Relaxed structures: Li3MoO3F3

Biaxial strain was applied to Li3MoO3F3 in the (0001) plane. Positive strain is tensile. Indices refer to the conventional cell of the ordered crystal (R3). The atoms and the rest of the lattice relaxed, so that the only stress is the imposed one.

Li3MoO3F3 (R3), relaxed in r2SCAN+SOC:
{"group": "R3", "cell": {"a": 5.041, "c": 13.865}, "sites": [["F", "9b", 0.0036, 0.7077, 0.3872], ["Li", "3a", 0, 0, 0.4925], ["Li", "3a", 0, 0, 0.7867], ["Li", "3a", 0, 0, 0.9987], ["Mo", "3a", 0, 0, 0.2768], ["O", "9b", 0.029, 0.3402, 0.8921]]}

Li3MoO3F3 (R3), -2% biaxial strain in the (0001) plane, relaxed in r2SCAN:
{"group": "R3", "cell": {"a": 4.94, "c": 14.01}, "sites": [["F", "9b", 0.0029, 0.7039, 0.3872], ["Li", "3a", 0, 0, 0.4903], ["Li", "3a", 0, 0, 0.7879], ["Li", "3a", 0, 0, 0.9977], ["Mo", "3a", 0, 0, 0.2773], ["O", "9b", 0.0229, 0.3361, 0.8925]]}

Li3MoO3F3 (R3), -2% biaxial strain in the (0001) plane, relaxed in PBEsol:
{"group": "R3", "cell": {"a": 4.95, "c": 14.013}, "sites": [["F", "9b", 0.0034, 0.7054, 0.3869], ["Li", "3a", 0, 0, 0.4911], ["Li", "3a", 0, 0, 0.7882], ["Li", "3a", 0, 0, 0.9971], ["Mo", "3a", 0, 0, 0.2779], ["O", "9b", 0.024, 0.336, 0.8925]]}

Li3MoO3F3 (R3), -2% biaxial strain in the (0001) plane, relaxed in r2SCAN+SOC:
{"group": "R3", "cell": {"a": 4.94, "c": 14.009}, "sites": [["F", "9b", 0.0373, 0.6696, 0.2795], ["Li", "3a", 0, 0, 0.0023], ["Li", "3a", 0, 0, 0.2121], ["Li", "3a", 0, 0, 0.5097], ["Mo", "3a", 0, 0, 0.7227], ["O", "9b", 0.0027, 0.3563, 0.4408]]}

Li3MoO3F3 (R3), -1% biaxial strain in the (0001) plane, relaxed in r2SCAN:
{"group": "R3", "cell": {"a": 4.99, "c": 13.936}, "sites": [["F", "9b", 0.0032, 0.7058, 0.3872], ["Li", "3a", 0, 0, 0.4914], ["Li", "3a", 0, 0, 0.7873], ["Li", "3a", 0, 0, 0.9982], ["Mo", "3a", 0, 0, 0.2771], ["O", "9b", 0.026, 0.3381, 0.8923]]}

Li3MoO3F3 (R3), -1% biaxial strain in the (0001) plane, relaxed in PBEsol:
{"group": "R3", "cell": {"a": 5.0, "c": 13.937}, "sites": [["F", "9b", 0.0036, 0.7072, 0.3869], ["Li", "3a", 0, 0, 0.4923], ["Li", "3a", 0, 0, 0.7876], ["Li", "3a", 0, 0, 0.9976], ["Mo", "3a", 0, 0, 0.2776], ["O", "9b", 0.0271, 0.338, 0.8922]]}

Li3MoO3F3 (R3), -1% biaxial strain in the (0001) plane, relaxed in r2SCAN+SOC:
{"group": "R3", "cell": {"a": 4.99, "c": 13.935}, "sites": [["F", "9b", 0.0032, 0.7058, 0.3872], ["Li", "3a", 0, 0, 0.4914], ["Li", "3a", 0, 0, 0.7873], ["Li", "3a", 0, 0, 0.9982], ["Mo", "3a", 0, 0, 0.2771], ["O", "9b", 0.026, 0.3381, 0.8923]]}

Li3MoO3F3 (R3), +1% biaxial strain in the (0001) plane, relaxed in r2SCAN:
{"group": "R3", "cell": {"a": 5.091, "c": 13.797}, "sites": [["F", "9b", 0.043, 0.6707, 0.2795], ["Li", "3a", 0, 0, 0.0008], ["Li", "3a", 0, 0, 0.2139], ["Li", "3a", 0, 0, 0.5065], ["Mo", "3a", 0, 0, 0.7234], ["O", "9b", 0.0091, 0.3653, 0.4415]]}

Li3MoO3F3 (R3), +1% biaxial strain in the (0001) plane, relaxed in PBEsol:
{"group": "R3", "cell": {"a": 5.101, "c": 13.792}, "sites": [["F", "9b", 0.0046, 0.7112, 0.3869], ["Li", "3a", 0, 0, 0.4943], ["Li", "3a", 0, 0, 0.7865], ["Li", "3a", 0, 0, 0.9986], ["Mo", "3a", 0, 0, 0.2771], ["O", "9b", 0.0333, 0.3422, 0.8917]]}

Li3MoO3F3 (R3), +1% biaxial strain in the (0001) plane, relaxed in r2SCAN+SOC:
{"group": "R3", "cell": {"a": 5.091, "c": 13.797}, "sites": [["F", "9b", 0.043, 0.6707, 0.2795], ["Li", "3a", 0, 0, 0.0009], ["Li", "3a", 0, 0, 0.2139], ["Li", "3a", 0, 0, 0.5065], ["Mo", "3a", 0, 0, 0.7234], ["O", "9b", 0.0091, 0.3653, 0.4415]]}

Li3MoO3F3 (R3), +2% biaxial strain in the (0001) plane, relaxed in r2SCAN:
{"group": "R3", "cell": {"a": 5.142, "c": 13.733}, "sites": [["F", "9b", 0.0046, 0.7117, 0.3872], ["Li", "3a", 0, 0, 0.4944], ["Li", "3a", 0, 0, 0.7855], ["Li", "3a", 0, 0, 0.9996], ["Mo", "3a", 0, 0, 0.2764], ["O", "9b", 0.035, 0.3446, 0.8916]]}

Li3MoO3F3 (R3), +2% biaxial strain in the (0001) plane, relaxed in PBEsol:
{"group": "R3", "cell": {"a": 5.152, "c": 13.725}, "sites": [["F", "9b", 0.0052, 0.7133, 0.387], ["Li", "3a", 0, 0, 0.4951], ["Li", "3a", 0, 0, 0.7861], ["Li", "3a", 0, 0, 0.9991], ["Mo", "3a", 0, 0, 0.2769], ["O", "9b", 0.0363, 0.3444, 0.8914]]}

Li3MoO3F3 (R3), +2% biaxial strain in the (0001) plane, relaxed in r2SCAN+SOC:
{"group": "R3", "cell": {"a": 5.142, "c": 13.733}, "sites": [["F", "9b", 0.0451, 0.6713, 0.2795], ["Li", "3a", 0, 0, 0.0003], ["Li", "3a", 0, 0, 0.2145], ["Li", "3a", 0, 0, 0.5057], ["Mo", "3a", 0, 0, 0.7236], ["O", "9b", 0.0112, 0.3683, 0.4417]]}

Li3MoO3F3 (R3), +2% biaxial strain in the (0001) plane, other dimensions held, relaxed in r2SCAN:
{"group": "R3", "cell": {"a": 5.142, "c": 13.865}, "sites": [["F", "9b", 0.0043, 0.7117, 0.387], ["Li", "3a", 0, 0, 0.4938], ["Li", "3a", 0, 0, 0.7851], ["Li", "3a", 0, 0, 0.9996], ["Mo", "3a", 0, 0, 0.2767], ["O", "9b", 0.0349, 0.3451, 0.8921]]}

Li3MoO3F3 (R3), +2% biaxial strain in the (0001) plane, other dimensions held, relaxed in PBEsol:
{"group": "R3", "cell": {"a": 5.152, "c": 13.863}, "sites": [["F", "9b", 0.0049, 0.7133, 0.3867], ["Li", "3a", 0, 0, 0.4945], ["Li", "3a", 0, 0, 0.7856], ["Li", "3a", 0, 0, 0.9989], ["Mo", "3a", 0, 0, 0.2772], ["O", "9b", 0.0362, 0.3449, 0.892]]}

Li3MoO3F3 (R3), +2% biaxial strain in the (0001) plane, other dimensions held, relaxed in r2SCAN+SOC:
{"group": "R3", "cell": {"a": 5.142, "c": 13.865}, "sites": [["F", "9b", 0.045, 0.671, 0.2797], ["Li", "3a", 0, 0, 0.0004], ["Li", "3a", 0, 0, 0.2149], ["Li", "3a", 0, 0, 0.5062], ["Mo", "3a", 0, 0, 0.7233], ["O", "9b", 0.0118, 0.3683, 0.4412]]}
